Crystal record: CuPtF6 (P-3)

CuPtF6 was modelled from CuPtF6 (R-3) by rearranging the Cu and Pt atoms into a pattern of space group P-3.

Structure relaxed by r2SCAN in our DFT code. Also run on that structure: PBEsol+U (VASP; U = 7 eV on Cu d). Relaxed separately: the machine-learned potential SevenNet-l3i5.

Computing times, on virtual CPUs of a shared AMD EPYC server
Method | k-points | One run
r2SCAN (our DFT code) | 7×7×2 | 82 s on 2 CPUs
r2SCAN (VASP) | 7×7×2 | not given
PBEsol+U (VASP) | 7×7×2 | not given
TASK (VASP) | 7×7×2 | not given
r2SCAN+D3(BJ) (our DFT code) | 7×7×2 | 96 s on 2 CPUs
SevenNet-l3i5 | n/a | under 1 s on 1 CPU
One run is the wall time to compute the 24-atom cell from scratch, at fixed geometry with those k-points, plus any analysis of its bands, orbitals and charges, which differs between methods.

r2SCAN tends to overstate a metal's moments. r2SCAN often misses the gap of magnetic compounds like this one. The density of states is a broadened average over interpolated bands, and can be 20% or more from the value at the Fermi level itself. The spins were started parallel, and another order may lie lower. A review of the runs doubts the density of states and spin moment per atom from PBEsol+U (VASP), as the run may have ended in a false, metastable or unconverged electronic or spin state.

Trigonal, P-3 (No. 147), with a = 4.926 Å, c = 13.839 Å
F 6g (0.6513, 0.0013, 0.2401), 6g (0.0127, 0.3474, 0.4043), 6g (0.3292, 0.0257, 0.0804)
Cu 2d (2/3, 1/3, 0.1510), 1a (0, 0, 0)
Pt 1b (0, 0, 1/2), 2d (1/3, 2/3, 0.3195)

Property | r2SCAN | PBEsol+U | SevenNet-l3i5
Formation energy (eV/atom) | −1.536 | n/a | −1.362
Spin moment per atom (μB) | 0.12 | 0.00 | n/a
Volume per atom (Å³) | 12.12 | n/a | 12.97
Bulk modulus (GPa) | n/a | n/a | 27
Density of states within 0.4 eV of E_F (states/eV per atom) | 0.28 | 0.58 | n/a

It has no band gap in r2SCAN, and the states at the Fermi level are mainly Cu d, F p and Pt d. In VASP, r2SCAN converged to another spin state. Local-orbital PBEsol in the program CP2K has no result, as it failed a test of convergence. The hybrid HSEsol in our DFT code has no result, as its electronic state failed the program's own checks.

At 0 K, SevenNet-l3i5 finds no imaginary vibration at the zone centre. In r2SCAN another ordering, of space group R-3, lies 94 meV/atom lower.